Relaxed structures: La8Ni6CO15

A second C atom was put on O sites at different distances from the first, in C-doped La4Ni3O8. All runs used one cell of 30 atoms, in which the atoms and the lattice relaxed.

La8Ni6CO15 (C2/m), spin-polarized, relaxed in r2SCAN:
{"group": "C2/m", "cell": {"a": 5.599, "b": 26.347, "c": 5.599, "beta": 90.92}, "sites": [["C", "2d", 0, 0.5, 0.5], ["La", "8j", 0.2434, 0.0673, 0.7566], ["La", "8j", 0.2494, 0.2988, 0.2502], ["Ni", "4i", 0.2348, 0.5, 0.7348], ["Ni", "8j", 0.2484, 0.3752, 0.7484], ["O", "2a", 0, 0, 0], ["O", "2b", 0, 0.5, 0], ["O", "2c", 0, 0, 0.5], ["O", "4g", 0, 0.127, 0], ["O", "4g", 0, 0.2494, 0], ["O", "4g", 0, 0.3738, 0], ["O", "4h", 0, 0.1262, 0.5], ["O", "4h", 0, 0.2504, 0.5], ["O", "4h", 0, 0.3729, 0.5]]}

La8Ni6CO15 (C2/m), spin-polarized, relaxed in PBEsol (doubtful):
{"group": "C2/m", "cell": {"a": 5.532, "b": 26.145, "c": 5.532, "beta": 91.22}, "sites": [["C", "2a", 0, 0, 0], ["La", "8j", 0.2424, 0.4331, 0.2576], ["La", "8j", 0.2493, 0.201, 0.7502], ["Ni", "4i", 0.231, 0, 0.231], ["Ni", "8j", 0.2481, 0.123, 0.2481], ["O", "2b", 0, 0.5, 0], ["O", "2c", 0, 0, 0.5], ["O", "2d", 0, 0.5, 0.5], ["O", "4g", 0, 0.1275, 0], ["O", "4g", 0, 0.2493, 0], ["O", "4g", 0, 0.3736, 0], ["O", "4h", 0, 0.1264, 0.5], ["O", "4h", 0, 0.2509, 0.5], ["O", "4h", 0, 0.3728, 0.5]]}

La4Ni3CO7 (Cmme), close pair, spin-polarized, relaxed in r2SCAN:
{"group": "Cmme", "cell": {"a": 5.59, "b": 26.501, "c": 5.619}, "sites": [["C", "4f", 0.25, 0.25, 0.5], ["La", "8m", 0, 0.0484, 0.2504], ["La", "8m", 0, 0.1814, 0.2358], ["Ni", "4g", 0, 0.25, 0.7209], ["Ni", "8m", 0, 0.1247, 0.7463], ["O", "4a", 0.25, 0, 0], ["O", "4b", 0.25, 0, 0.5], ["O", "4e", 0.25, 0.25, 0], ["O", "8j", 0.25, 0.1223, 0], ["O", "8k", 0.25, 0.1226, 0.5]]}

La4Ni3CO7 (Cmme), close pair, spin-polarized, relaxed in PBEsol (doubtful):
{"group": "Cmme", "cell": {"a": 5.517, "b": 26.387, "c": 5.53}, "sites": [["C", "4f", 0.25, 0.25, 0.5], ["La", "8m", 0, 0.0487, 0.2502], ["La", "8m", 0, 0.182, 0.2354], ["Ni", "4g", 0, 0.25, 0.7156], ["Ni", "8m", 0, 0.1256, 0.7468], ["O", "4a", 0.25, 0, 0], ["O", "4b", 0.25, 0, 0.5], ["O", "4e", 0.25, 0.25, 0], ["O", "8j", 0.25, 0.1215, 0], ["O", "8k", 0.25, 0.1224, 0.5]]}

La4Ni3CO7 (C2), middle pair, spin-polarized, relaxed in r2SCAN:
{"group": "C2", "cell": {"a": 5.609, "b": 26.508, "c": 5.609, "beta": 91.6}, "sites": [["C", "2a", 0, 0.2496, 0], ["C", "2a", 0, 0.3785, 0], ["La", "4c", 0.2369, 0.8162, 0.2631], ["La", "4c", 0.2441, 0.6828, 0.2559], ["La", "4c", 0.2485, 0.9533, 0.2521], ["La", "4c", 0.2497, 0.5501, 0.2486], ["Ni", "4c", 0.235, 0.2488, 0.235], ["Ni", "4c", 0.2357, 0.3767, 0.2357], ["Ni", "4c", 0.2483, 0.1264, 0.2485], ["O", "2a", 0, 0.002, 0], ["O", "2a", 0, 0.1232, 0], ["O", "2a", 0, 0.5011, 0], ["O", "2a", 0, 0.6242, 0], ["O", "2a", 0, 0.7498, 0], ["O", "2a", 0, 0.8755, 0], ["O", "2b", 0, 0.0009, 0.5], ["O", "2b", 0, 0.1244, 0.5], ["O", "2b", 0, 0.2498, 0.5], ["O", "2b", 0, 0.3756, 0.5], ["O", "2b", 0, 0.5023, 0.5], ["O", "2b", 0, 0.6239, 0.5], ["O", "2b", 0, 0.7498, 0.5], ["O", "2b", 0, 0.877, 0.5]]}

La4Ni3CO7 (C2), middle pair, spin-polarized, relaxed in PBEsol (doubtful):
{"group": "C2", "cell": {"a": 5.573, "b": 26.077, "c": 5.573, "beta": 93.09}, "sites": [["C", "2a", 0, 0.2552, 0], ["C", "2a", 0, 0.3717, 0], ["La", "4c", 0.2242, 0.8157, 0.2759], ["La", "4c", 0.242, 0.6831, 0.2582], ["La", "4c", 0.2455, 0.9523, 0.255], ["La", "4c", 0.2482, 0.5497, 0.2473], ["Ni", "4c", 0.2255, 0.3723, 0.2254], ["Ni", "4c", 0.2259, 0.2535, 0.2259], ["Ni", "4c", 0.248, 0.1274, 0.2485], ["O", "2a", 0, 0.003, 0], ["O", "2a", 0, 0.125, 0], ["O", "2a", 0, 0.4976, 0], ["O", "2a", 0, 0.6231, 0], ["O", "2a", 0, 0.7502, 0], ["O", "2a", 0, 0.8768, 0], ["O", "2b", 0, 0.1236, 0.5], ["O", "2b", 0, 0.2502, 0.5], ["O", "2b", 0, 0.3768, 0.5], ["O", "2b", 0, 0.5032, 0.5], ["O", "2b", 0, 0.6247, 0.5], ["O", "2b", 0, 0.7496, 0.5], ["O", "2b", 0, 0.878, 0.5], ["O", "2b", 0, 0.9993, 0.5]]}

La4Ni3CO7 (Immm), far pair, spin-polarized, relaxed in r2SCAN:
{"group": "Immm", "cell": {"a": 3.878, "b": 3.999, "c": 26.677}, "sites": [["C", "2d", 0, 0.5, 0], ["La", "4i", 0, 0, 0.068], ["La", "4i", 0, 0, 0.2015], ["Ni", "2c", 0, 0, 0.5], ["Ni", "4i", 0, 0, 0.373], ["O", "2b", 0, 0.5, 0.5], ["O", "4j", 0, 0.5, 0.1286], ["O", "4j", 0, 0.5, 0.249], ["O", "4j", 0, 0.5, 0.3727]]}

La4Ni3CO7 (started in Immm), far pair, spin-polarized, relaxed in PBEsol (doubtful):
{"group": "C2/m", "cell": {"a": 5.509, "b": 26.442, "c": 5.509, "beta": 92.9}, "sites": [["C", "2a", 0, 0, 0], ["C", "2d", 0, 0.5, 0.5], ["La", "8j", 0.25, 0.4325, 0.25], ["La", "8j", 0.25, 0.2013, 0.75], ["Ni", "4i", 0.25, 0, 0.25], ["Ni", "8j", 0.25, 0.125, 0.25], ["O", "2b", 0, 0.5, 0], ["O", "2c", 0, 0, 0.5], ["O", "4g", 0, 0.1284, 0], ["O", "4g", 0, 0.2479, 0], ["O", "4g", 0, 0.3724, 0], ["O", "4h", 0, 0.1277, 0.5], ["O", "4h", 0, 0.2522, 0.5], ["O", "4h", 0, 0.3716, 0.5]]}
